Computed properties of B2Al5As4Sb3 (R3m)

This crystal was derived from Ga2Al5As4Sb3 (R3m; itself made from AlAs by substitution) by replacing Ga by B.

Method
VASP relaxed the cell in r2SCAN, with PBE PAW potentials (B, Al, As, Sb), a 520 eV cutoff, Gaussian smearing of 0.02 eV. A copy was also relaxed with PBEsol (VASP) and the machine-learned potential PET-OMat-S.

Computing times, on virtual CPUs of a shared Intel Xeon server
Method | k-points | One run
r2SCAN (VASP) | 7×7×7 | 4 min on 4 CPUs
PBEsol (VASP) | 7×7×7 | 3.2 min on 2 CPUs
PET-OMat-S | n/a | under 1 s on 1 CPU
One run is the wall time to compute the 14-atom cell from scratch, at fixed geometry with those k-points, plus any analysis of its bands, orbitals and charges, which differs between methods.

Structure
data_B2Al5As4Sb3
_symmetry_space_group_name_H-M 'R3m'
_symmetry_Int_Tables_number 160
_cell_length_a 3.99
_cell_length_b 3.99
_cell_length_c 69.371
_cell_angle_alpha 90
_cell_angle_beta 90
_cell_angle_gamma 120
loop_
_atom_site_label
_atom_site_fract_x
_atom_site_fract_y
_atom_site_fract_z
Al1 0 0 0.7118
Al2 0 0 0.1434
Al3 0 0 0.8574
Al4 0 0 0.5715
Al5 0 0 0.2854
B1 0 0 0.0009
B2 0 0 0.4276
As1 0 0 0.6764
As2 0 0 0.8221
As3 0 0 0.5361
As4 0 0 0.2501
Sb1 0 0 0.3946
Sb2 0 0 0.1046
Sb3 0 0 0.968

Properties
Method | Formation energy (eV/atom) | Volume per atom (Å³) | Bulk modulus (GPa)
r2SCAN | −0.109 | 22.78 | n/a
PBEsol | 0.027 | 22.60 | n/a
PET-OMat-S | −0.010 | 23.27 | 65

It has no band gap in r2SCAN.

Stability
At 0 K, PET-OMat-S finds no imaginary vibration in a supercell of 56 atoms.